Relaxed structures: Pt2Sn3

Films of Pt2Sn3 with (10-11) faces were cut to different thicknesses. Each has the bulk's composition, and bare surfaces. The in-plane lattice was held at the bulk's, and all atoms relaxed.

The (10-11) surface of Pt2Sn3 (R-3c), 5.6 Å film, relaxed in r2SCAN:
10
Lattice="6.9038 -0.0033 0 -3.3836 5.9422 0 0 0 17.5213" pbc="T T F"
Sn 1.033 3.656 7.233
Sn 3.642 1.444 7.298
Sn -2.186 4.801 7.297
Pt 2.384 5.913 7.675
Pt 1.344 1.271 8.748
Pt -1.204 2.743 8.773
Pt 1.276 4.04 9.847
Sn 3.402 2.567 10.223
Sn -1.057 5.156 10.225
Sn 6.011 0.355 10.288

The (10-11) surface of Pt2Sn3 (R-3c), 5.6 Å film, relaxed in PBEsol:
10
Lattice="6.8706 0 0 -3.3645 5.9086 0 0 0 17.5213" pbc="T T F"
Sn 1.046 3.667 7.191
Sn 3.605 1.431 7.307
Sn -2.173 4.75 7.307
Pt 5.764 0.016 7.714
Pt 1.303 1.283 8.744
Pt -1.162 2.71 8.777
Pt 1.249 3.977 9.808
Sn 3.408 2.562 10.215
Sn -1.05 5.152 10.214
Sn 5.966 0.325 10.331

The (10-11) surface of Pt2Sn3 (R-3c), 8.3 Å film, relaxed in r2SCAN:
15
Lattice="6.9038 -0.0033 0 -3.3836 5.9422 0 0 0 20.3019" pbc="T T F"
Sn 3.671 0.902 7.039
Sn 4.544 3.803 7.523
Pt 2.277 5.25 7.508
Sn 0.71 3.201 7.796
Pt 1.22 0.58 7.853
Sn 6.117 0.727 9.687
Pt -1.035 3.295 9.94
Sn 2.361 0.032 10.151
Pt 1.288 4.617 10.362
Sn 3.367 3.095 10.615
Pt 2.472 1.293 12.449
Sn 0.478 3.069 12.506
Sn 4.908 0.075 12.779
Pt 4.82 2.763 12.794
Sn -2.439 5.292 13.262

The (10-11) surface of Pt2Sn3 (R-3c), 8.3 Å film, relaxed in PBEsol:
15
Lattice="6.8706 0 0 -3.3645 5.9086 0 0 0 20.3019" pbc="T T F"
Sn 3.661 0.909 7.169
Sn 4.533 3.781 7.526
Pt 2.264 5.211 7.623
Pt 1.17 0.57 7.849
Sn 0.667 3.172 7.791
Sn 6.154 0.732 9.814
Pt -1.03 3.285 9.955
Sn 2.345 0.041 10.151
Pt 1.277 4.598 10.346
Sn 3.313 3.026 10.487
Pt 2.49 1.322 12.452
Sn 0.508 3.082 12.511
Pt 4.811 2.749 12.678
Sn 4.883 0.068 12.776
Sn -2.437 5.261 13.132

The (10-11) surface of Pt2Sn3 (R-3c), 11.1 Å film, relaxed in r2SCAN:
20
Lattice="6.9038 -0.0033 0 -3.3836 5.9422 0 0 0 23.0824" pbc="T T F"
Sn 3.598 1.099 6.696
Pt 2.323 5.543 7.081
Sn 4.527 4.051 7.398
Pt 1.272 0.807 7.831
Sn 1.13 3.464 8.086
Sn 5.892 0.749 9.412
Pt -1.099 3.387 9.659
Sn 2.394 0.126 10.091
Pt 1.314 4.673 10.633
Sn 3.555 3.335 11.036
Sn 0.107 2.685 12.046
Pt 2.349 1.347 12.45
Sn 1.269 5.894 12.991
Pt 4.762 2.633 13.424
Sn -2.229 5.271 13.671
Sn 2.532 2.556 14.996
Pt 2.39 5.213 15.251
Sn -0.865 1.969 15.684
Pt 1.34 0.477 16.002
Sn 0.065 4.921 16.386

The (10-11) surface of Pt2Sn3 (R-3c), 11.1 Å film, relaxed in PBEsol:
20
Lattice="6.8706 0 0 -3.3645 5.9086 0 0 0 23.0824" pbc="T T F"
Sn 3.616 1.137 6.819
Pt 2.349 5.537 7.127
Sn 4.533 4.038 7.437
Pt 1.256 0.821 7.847
Sn 1.104 3.464 8.052
Sn 5.894 0.75 9.479
Pt -1.072 3.375 9.696
Sn 2.38 0.148 10.109
Pt 1.293 4.638 10.611
Sn 3.527 3.314 11.001
Sn 0.121 2.675 12.081
Pt 2.355 1.352 12.472
Sn 1.268 5.841 12.974
Pt 4.72 2.615 13.387
Sn -2.247 5.239 13.604
Sn 2.544 2.526 15.031
Pt 2.391 5.168 15.235
Sn -0.885 1.951 15.646
Pt 1.299 0.452 15.956
Sn 0.032 4.852 16.263
